Relaxed structures: AlAs

In AlAs, every As atom was replaced by P or Sb. Each began in the structure of AlAs, and the atoms and the lattice relaxed within its symmetry.

AlAs (Pa-3), relaxed in PBEsol (VASP):
{"group": "Pa-3", "cell": {"a": 6.946}, "sites": [["Al", "8c", 0.1573, 0.6573, 0.8427], ["As", "8c", 0.1409, 0.1409, 0.1409]]}

AlAs (Pa-3), relaxed in r2SCAN+D3(BJ) (VASP):
{"group": "Pa-3", "cell": {"a": 6.93}, "sites": [["Al", "8c", 0.1574, 0.6574, 0.8426], ["As", "8c", 0.1424, 0.1424, 0.1424]]}

AlP (Pa-3), relaxed in PBEsol (VASP):
{"group": "Pa-3", "cell": {"a": 6.681}, "sites": [["Al", "8c", 0.1583, 0.6583, 0.8417], ["P", "8c", 0.1404, 0.1404, 0.1404]]}

AlP (Pa-3), relaxed in PBE (GPAW):
{"group": "Pa-3", "cell": {"a": 6.741}, "sites": [["Al", "8c", 0.1585, 0.6585, 0.8415], ["P", "8c", 0.1414, 0.1414, 0.1414]]}

AlP (Pa-3), relaxed in r2SCAN+D3(BJ) (VASP):
{"group": "Pa-3", "cell": {"a": 6.674}, "sites": [["Al", "8c", 0.1583, 0.6583, 0.8417], ["P", "8c", 0.142, 0.142, 0.142]]}

AlSb (Pa-3), relaxed in PBEsol (VASP):
{"group": "Pa-3", "cell": {"a": 7.518}, "sites": [["Al", "8c", 0.1562, 0.6562, 0.8438], ["Sb", "8c", 0.1403, 0.1403, 0.1403]]}

AlSb (Pa-3), relaxed in PBE (GPAW):
{"group": "Pa-3", "cell": {"a": 7.592}, "sites": [["Al", "8c", 0.1566, 0.6566, 0.8434], ["Sb", "8c", 0.1411, 0.1411, 0.1411]]}

AlSb (Pa-3), relaxed in r2SCAN+D3(BJ) (VASP):
{"group": "Pa-3", "cell": {"a": 7.521}, "sites": [["Al", "8c", 0.1557, 0.6557, 0.8443], ["Sb", "8c", 0.1422, 0.1422, 0.1422]]}

AlP (Pa-3), held on the lattice of AlAs, relaxed in PBEsol (VASP):
{"group": "Pa-3", "cell": {"a": 6.946}, "sites": [["Al", "8c", 0.1608, 0.6608, 0.8392], ["P", "8c", 0.1428, 0.1428, 0.1428]]}

AlP (Pa-3), held on the lattice of AlAs, relaxed in PBE (GPAW):
{"group": "Pa-3", "cell": {"a": 7.023}, "sites": [["Al", "8c", 0.1612, 0.6612, 0.8388], ["P", "8c", 0.144, 0.144, 0.144]]}

AlP (Pa-3), held on the lattice of AlAs, relaxed in r2SCAN+D3(BJ) (VASP):
{"group": "Pa-3", "cell": {"a": 6.93}, "sites": [["Al", "8c", 0.1606, 0.6606, 0.8394], ["P", "8c", 0.1443, 0.1443, 0.1443]]}
